Relaxed structures: Sr2RhO4

Hydrostatic pressure was applied to Sr2RhO4. The atoms and the lattice relaxed at each pressure.

Sr2RhO4 (I4/mmm), at 5 GPa, spin-polarized, relaxed in PBEsol (VASP):
{"group": "I4/mmm", "cell": {"a": 3.831, "c": 12.405}, "sites": [["O", "4c", 0, 0.5, 0], ["O", "4e", 0, 0, 0.163], ["Rh", "2a", 0, 0, 0], ["Sr", "4e", 0, 0, 0.3543]]}

Sr2RhO4 (I4/mmm), at 10 GPa, spin-polarized, relaxed in PBEsol (VASP):
{"group": "I4/mmm", "cell": {"a": 3.796, "c": 12.273}, "sites": [["O", "4c", 0, 0.5, 0], ["O", "4e", 0, 0, 0.1637], ["Rh", "2a", 0, 0, 0], ["Sr", "4e", 0, 0, 0.3543]]}

Sr2RhO4 (I4/mmm), at 15 GPa, spin-polarized, relaxed in PBEsol (VASP):
{"group": "I4/mmm", "cell": {"a": 3.764, "c": 12.158}, "sites": [["O", "4c", 0, 0.5, 0], ["O", "4e", 0, 0, 0.1643], ["Rh", "2a", 0, 0, 0], ["Sr", "4e", 0, 0, 0.3543]]}
